Relaxed structures: In2Ga2STe3

The amount of Mg in In2Ga2STe3 was varied, by putting it in place of one In atom (next to 1 In and 3 S) in cells of 32 and 16 atoms. In each cell the atoms and the lattice relaxed.

In2Ga2STe3 (P3m1), relaxed in PBEsol+D3 (GPAW):
{"group": "P3m1", "cell": {"a": 4.047, "c": 16.459}, "sites": [["Ga", "1b", "1/3", "2/3", 0.6709], ["Ga", "1b", "1/3", "2/3", 0.8177], ["In", "1c", "2/3", "1/3", 0.179], ["In", "1c", "2/3", "1/3", 0.3455], ["S", "1b", "1/3", "2/3", 0.4095], ["Te", "1b", "1/3", "2/3", 0.088], ["Te", "1c", "2/3", "1/3", 0.5947], ["Te", "1c", "2/3", "1/3", 0.8947]]}

Mg substituting for In (next to 1 In and 3 S) in In2Ga2STe3 (P3m1), 12.5% Mg, spin-polarized, relaxed in r2SCAN+D3(BJ) (VASP):
{"group": "P3m1", "cell": {"a": 8.183, "c": 16.723}, "sites": [["Ga", "1b", "1/3", "2/3", 0.6704], ["Ga", "1b", "1/3", "2/3", 0.8161], ["Ga", "3d", 0.334, 0.167, 0.8153], ["Ga", "3d", 0.3349, 0.1674, 0.6698], ["In", "1a", 0, 0, 0.1956], ["In", "3d", 0.5019, 0.0039, 0.3436], ["In", "3d", 0.5021, 0.0041, 0.1772], ["Mg", "1a", 0, 0, 0.3701], ["S", "1b", "1/3", "2/3", 0.4034], ["S", "3d", 0.339, 0.1695, 0.4057], ["Te", "1a", 0, 0, 0.5971], ["Te", "1a", 0, 0, 0.8888], ["Te", "1b", "1/3", "2/3", 0.0908], ["Te", "3d", 0.0007, 0.5003, 0.5961], ["Te", "3d", 0.323, 0.1615, 0.0917], ["Te", "3d", 0.5003, 0.0007, 0.8899]]}

Mg substituting for In (next to 1 In and 3 S) in In2Ga2STe3 (P3m1), 12.5% Mg, spin-polarized, relaxed in rev-vdW-DF2 (VASP):
{"group": "P3m1", "cell": {"a": 8.236, "c": 16.713}, "sites": [["Ga", "1b", "1/3", "2/3", 0.6704], ["Ga", "1b", "1/3", "2/3", 0.8176], ["Ga", "3d", 0.3344, 0.1672, 0.8164], ["Ga", "3d", 0.3355, 0.1678, 0.6694], ["In", "1a", 0, 0, 0.1978], ["In", "3d", 0.502, 0.0039, 0.343], ["In", "3d", 0.5028, 0.0056, 0.1751], ["Mg", "1a", 0, 0, 0.3731], ["S", "1b", "1/3", "2/3", 0.4044], ["S", "3d", 0.3399, 0.17, 0.4074], ["Te", "1a", 0, 0, 0.5955], ["Te", "1a", 0, 0, 0.8913], ["Te", "1b", "1/3", "2/3", 0.0883], ["Te", "3d", 0.001, 0.5005, 0.5941], ["Te", "3d", 0.3201, 0.16, 0.0889], ["Te", "3d", 0.5005, 0.0009, 0.893]]}

Mg substituting for In (next to 1 In and 3 S) in In2Ga2STe3 (P3m1), 12.5% Mg, spin-polarized, relaxed in PBEsol+D3 (GPAW):
{"group": "P3m1", "cell": {"a": 8.102, "c": 16.275}, "sites": [["Ga", "1b", "1/3", "2/3", 0.6706], ["Ga", "1b", "1/3", "2/3", 0.8196], ["Ga", "3d", 0.3345, 0.1673, 0.818], ["Ga", "3d", 0.3355, 0.1677, 0.6692], ["In", "1a", 0, 0, 0.1952], ["In", "3d", 0.5023, 0.0046, 0.3427], ["In", "3d", 0.503, 0.006, 0.1743], ["Mg", "1a", 0, 0, 0.3708], ["S", "1b", "1/3", "2/3", 0.4042], ["S", "3d", 0.3416, 0.1708, 0.4084], ["Te", "1a", 0, 0, 0.5942], ["Te", "1a", 0, 0, 0.894], ["Te", "1b", "1/3", "2/3", 0.0869], ["Te", "3d", 0.0014, 0.5007, 0.593], ["Te", "3d", 0.3204, 0.1602, 0.0866], ["Te", "3d", 0.5005, 0.0011, 0.896]]}

Mg substituting for In (next to 1 In and 3 S) in In2Ga2STe3 (P3m1), 25% Mg, relaxed in r2SCAN+D3(BJ) (VASP):
16
Lattice="2.0601 -3.5682 0 -4.1203 0 0 0 0 -32.8603" pbc="T T T"
Te 0.246 -2.524 -31.242
Ga -1.814 -1.335 -30.004
Ga -1.814 -1.335 -27.572
Te 0.246 -2.524 -26.343
S -1.814 -1.335 -23.105
In 0.246 -2.524 -22.096
In 0.246 -2.524 -19.305
Te -1.814 -1.335 -17.815
Te 0.246 -2.524 -14.404
Ga -1.814 -1.335 -13.177
Ga -1.814 -1.335 -10.703
Te 0.246 -2.524 -9.423
Mg 0.246 -2.524 -6.573
S -1.814 -1.335 -5.982
In -1.814 -1.335 -3.212
Te -3.875 -0.145 -1.716

Mg substituting for In (next to 1 In and 3 S) in In2Ga2STe3 (P3m1), 25% Mg, relaxed in rev-vdW-DF2 (VASP):
16
Lattice="2.0772 -3.5977 0 -4.1543 0 0 0 0 -32.7516" pbc="T T T"
Te 0.248 -2.545 -31.199
Ga -1.829 -1.346 -29.933
Ga -1.829 -1.346 -27.473
Te 0.248 -2.545 -26.221
S -1.829 -1.346 -23.085
In 0.248 -2.545 -22.053
In 0.248 -2.545 -19.238
Te -1.829 -1.346 -17.725
Te 0.248 -2.545 -14.458
Ga -1.829 -1.346 -13.204
Ga -1.829 -1.346 -10.696
Te 0.248 -2.545 -9.384
Mg 0.248 -2.545 -6.508
S -1.829 -1.346 -5.924
In -1.829 -1.346 -3.114
Te -3.907 -0.146 -1.589

Mg substituting for In (next to 1 In and 3 S) in In2Ga2STe3 (P3m1), 25% Mg, relaxed in PBEsol+D3 (GPAW):
16
Lattice="2.0449 -3.5419 0 -4.0898 0 0 0 0 -31.7762" pbc="T T T"
Te 0.244 -2.505 -30.345
Ga -1.801 -1.325 -29.096
Ga -1.801 -1.325 -26.673
Te 0.244 -2.505 -25.439
S -1.801 -1.325 -22.419
In 0.244 -2.505 -21.405
In 0.244 -2.505 -18.655
Te -1.801 -1.325 -17.169
Te 0.244 -2.505 -14.068
Ga -1.801 -1.325 -12.833
Ga -1.801 -1.325 -10.374
Te 0.244 -2.505 -9.091
Mg 0.244 -2.505 -6.284
S -1.801 -1.325 -5.667
In -1.801 -1.325 -2.99
Te -3.846 -0.144 -1.5
